Relaxed structures: Cs4ZrSnI12

Biaxial strain was applied to Cs4ZrSnI12 in the (11-20) plane. Positive strain is tensile. Indices refer to the conventional cell of the ordered crystal (R-3m). On the cubic axes of the simpler crystal in which Zr and Sn aren't told apart, (11-20) is of the type {110}. The atoms and the rest of the lattice relaxed, so that the only stress is the imposed one.

Cs4ZrSnI12 (R-3m), +0.75% biaxial strain in the (11-20) plane, relaxed in PBE (VASP):
{"group": "C2/m", "cell": {"a": 14.862, "b": 8.475, "c": 14.819, "beta": 109.53}, "sites": [["Cs", "4i", 0.125, 0, 0.3743], ["Cs", "4i", 0.1255, 0.5, 0.8757], ["I", "4i", 0.1191, 0.5, 0.3809], ["I", "4i", 0.1196, 0, 0.8792], ["I", "8j", 0.1191, 0.2595, 0.6192], ["I", "8j", 0.1202, 0.2422, 0.1207], ["Sn", "2a", 0, 0, 0], ["Zr", "2d", 0, 0.5, 0.5]]}

Cs4ZrSnI12 (R-3m), +1.5% biaxial strain in the (11-20) plane, relaxed in PBE (VASP):
{"group": "C2/m", "cell": {"a": 14.972, "b": 8.439, "c": 14.929, "beta": 109.53}, "sites": [["Cs", "4i", 0.1251, 0, 0.374], ["Cs", "4i", 0.1258, 0.5, 0.8754], ["I", "4i", 0.1184, 0.5, 0.3818], ["I", "4i", 0.1188, 0, 0.8799], ["I", "8j", 0.1183, 0.2588, 0.6185], ["I", "8j", 0.1194, 0.2431, 0.1199], ["Sn", "2a", 0, 0, 0], ["Zr", "2d", 0, 0.5, 0.5]]}

Cs4ZrSnI12 (R-3m), +2.25% biaxial strain in the (11-20) plane, relaxed in PBE (VASP):
{"group": "C2/m", "cell": {"a": 15.083, "b": 8.407, "c": 15.039, "beta": 109.53}, "sites": [["Cs", "4i", 0.125, 0, 0.3738], ["Cs", "4i", 0.126, 0.5, 0.8753], ["I", "4i", 0.1175, 0.5, 0.3824], ["I", "4i", 0.1181, 0, 0.8807], ["I", "8j", 0.1176, 0.2582, 0.6177], ["I", "8j", 0.1186, 0.2438, 0.1192], ["Sn", "2a", 0, 0, 0], ["Zr", "2d", 0, 0.5, 0.5]]}

Cs4ZrSnI12 (R-3m), +2.25% biaxial strain in the (11-20) plane, other dimensions held, relaxed in PBE (VASP):
{"group": "C2/m", "cell": {"a": 15.083, "b": 8.516, "c": 15.039, "beta": 109.53}, "sites": [["Cs", "4i", 0.1248, 0, 0.374], ["Cs", "4i", 0.1256, 0.5, 0.8756], ["I", "4i", 0.1175, 0.5, 0.3825], ["I", "4i", 0.1182, 0, 0.8809], ["I", "8j", 0.1175, 0.2607, 0.6176], ["I", "8j", 0.1185, 0.2412, 0.1192], ["Sn", "2a", 0, 0, 0], ["Zr", "2d", 0, 0.5, 0.5]]}
